Crystal record: MnCoPb (F-43m)

This crystal was built from HfCoSb (F-43m) by replacing Hf by Mn, then replacing Sb by Pb.

How was it computed?
PBEsol: plane-wave DFT (VASP), gave the structure
MACE-MPA-0: machine-learned potential, relaxed for itself
MS2: meta-GGA DFT (VASP), at the PBEsol geometry

Computing times, on virtual CPUs of a shared server
Method | k-points | One run
PBEsol (VASP) | 12×12×12 | 2.4 min on 1 CPU
MS2 (VASP) | 12×12×12 | 8.4 min on 1 CPU
MACE-MPA-0 | n/a | under 1 s on 1 CPU
One run is the wall time to compute the 3-atom cell from scratch, at fixed geometry with those k-points, plus any analysis of its bands, orbitals and charges, which differs between methods.

A machine-learned potential finds that this structure, once disturbed, distorts and gains at least 448 meV per atom. The density of states is a broadened average over interpolated bands, and can be 20% or more from the value at the Fermi level itself. The formation energy's elemental references include antiferromagnetic fcc Mn. The Fermi velocity is from interpolated bands, which at times puts it 10 to 20% too low. Bulk MnCoPb was computed with parallel spins. At its relaxed geometry under PBEsol, one antiparallel start ends about 145 meV per magnetic atom higher, and no other order was tried.

Where are the atoms?
{"space_group": "F-43m (No. 216)", "abc_angstrom": [6.011, 6.011, 6.011], "angles": [90, 90, 90], "sites": [["Co", "4a", 0, 0, 0], ["Pb", "4d", 0.25, 0.25, 0.75], ["Mn", "4b", 0, 0, 0.5]]}

What does the calculation predict?
Formation energy (eV/atom): PBEsol gives 0.861, MACE-MPA-0 gives 0.764
Spin moment per atom (μB): PBEsol gives 1.14, MS2 gives 1.92
Volume per atom (Å³): PBEsol gives 18.10, MACE-MPA-0 gives 20.16
Density of states at E_F (states/eV per atom): PBEsol gives 0.97, MS2 gives 1.14
Mean Fermi velocity (10⁵ m/s): PBEsol gives 2.7, MS2 gives 2.9

It has no band gap in PBEsol, and the states at the Fermi level are mainly Co d and Mn d.

What is known of its stability?
At 0 K, MACE-MPA-0 finds it unstable against strain. In PBEsol it is unstable against its elements.